Tetragonal SrLa2AlN from first principles

This crystal was derived from SrLa2AlO (P4/mmm) by replacing O by N.

How was it computed?
r2SCAN: meta-GGA DFT (our DFT code), gave the structure
HSE06: hybrid DFT (our DFT code), relaxed for itself

Computing times, on virtual CPUs of a shared AMD EPYC server
Method | k-points | One run
r2SCAN (our DFT code) | 8×8×8 | 50 s on 1 CPU
r2SCAN (VASP) | 8×8×8 | not given
r2SCAN+D4 (our DFT code) | 8×8×8 | 29 s on 1 CPU
OFR2 (VASP) | 8×8×8 | not given
HSE06 (our DFT code) | 7×7×7 | 32 s on 4 CPUs
One run is the wall time to compute the 5-atom cell from scratch, at fixed geometry with those k-points, plus any analysis of its bands, orbitals and charges, which differs between methods.

A machine-learned potential finds that this structure, once disturbed, distorts and gains at least 9 meV per atom. The plasma energy is the unscreened one, from the bands' slopes on the Fermi surface, which was sampled on a fine grid of its own, and not on the k-mesh. It is not the plasmon's energy, which is shifted by transitions between bands. Among metals that have been measured, Drude fits to optical data mostly come within 10% of such values for simple and noble metals. They are up to about 40% lower for transition metals and their compounds, and lower still for strongly correlated ones. The mean over directions is a root mean square. The product ρλ of resistivity and mean free path follows from the Fermi surface alone, which was sampled on a fine grid of its own, and not on the k-mesh. It assumes one mean free path λ for all electrons, and gives neither ρ nor λ by itself. The smaller it is, the less resistivity a thin film's or wire's surfaces add. As a guide to real films it is rough: among metals that have been measured, fits to resistivity against thickness match it for some, and are larger for most, at times tenfold. The mean over directions is a harmonic one. HSE06 tends to make a metal's bands too wide and its moments too large, so a GGA is often nearer to measurement.

Where are the atoms?
The crystal is tetragonal (P4/mmm). Its primitive cell in JSON:
{"lattice_angstrom": [[5.1079, 0.0, 0.0], [0.0, 5.1079, 0.0], [0.0, 0.0, 5.2033]], "species": ["N", "Al", "Sr", "La", "La"], "fractional": [[0.0, 0.0, 0.5], [0.5, 0.5, 0.0], [0.0, 0.0, 0.0], [0.0, 0.5, 0.5], [0.5, 0.0, 0.5]]}

What is known of its stability?
At 0 K, PBEsol in our DFT code finds no imaginary vibration at the zone centre, though the machine-learned potential MACE-MPA-0 finds a vibration that is very soft or unstable.

What does the calculation predict?
Property | r2SCAN | HSE06
Formation energy (eV/atom) | −0.761 | −0.687
Volume per atom (Å³) | 27.15 | 27.11
Drude plasma energy (mean over directions), in eV | 2.00 | n/a
Resistivity times mean free path, ρλ (mean over directions), in 10⁻¹⁶ Ω m² | 36.4 | n/a

It has no band gap in r2SCAN. It has none in HSE06 either. PBEsol in our DFT code disagrees on the resistivity times mean free path, ρλ (mean over directions), giving 24.0 × 10⁻¹⁶ Ω m².